Computed properties of Ca3GaN3 (P4/mmm)

This crystal was modelled from Ca3BN3 (P4/mmm) by replacing B by Ga.

How was it computed?
The geometry is from PBEsol (Quantum ESPRESSO, 80 Ry cutoff) under symmetry constraints. Values from the machine-learned potential MACE-MPA-0 follow a separate relaxation.

Computing times, on virtual CPUs of a shared server
Method | k-points | One run
PBEsol (Quantum ESPRESSO) | 12×12×5 | 2 min on 8 CPUs
r2SCAN (VASP) | 12×12×5 | not given
MACE-MPA-0 | n/a | under 1 s on 1 CPU
One run is the wall time to compute the 7-atom cell from scratch, at fixed geometry with those k-points, plus any analysis of its bands, orbitals and charges, which differs between methods.

The density of states is a broadened average over interpolated bands, and can be 20% or more from the value at the Fermi level itself.

Where are the atoms?
The crystal is tetragonal (P4/mmm). Its primitive cell in POSCAR format:
Ca3GaN3
1.0
3.5197 0 0
0 0 -3.5197
0 8.9121 0
Ga N Ca
1 3 3
Direct
0 0 0.5
0 0 0.6996
0 0 0.3004
0.5 0.5 0
0 0 0
0.5 0.5 0.7436
0.5 0.5 0.2564

What does the calculation predict?
Method | Formation energy (eV/atom) | Volume per atom (Å³) | Bulk modulus (GPa) | Density of states at E_F (states/eV per atom)
PBEsol | −0.818 | 15.77 | n/a | 0.23
MACE-MPA-0 | −0.739 | 16.49 | 73 | n/a

It has no band gap in PBEsol, and the states at the Fermi level are mainly N p.

What is known of its stability?
At 0 K, MACE-MPA-0 finds no imaginary vibration in a supercell of 28 atoms.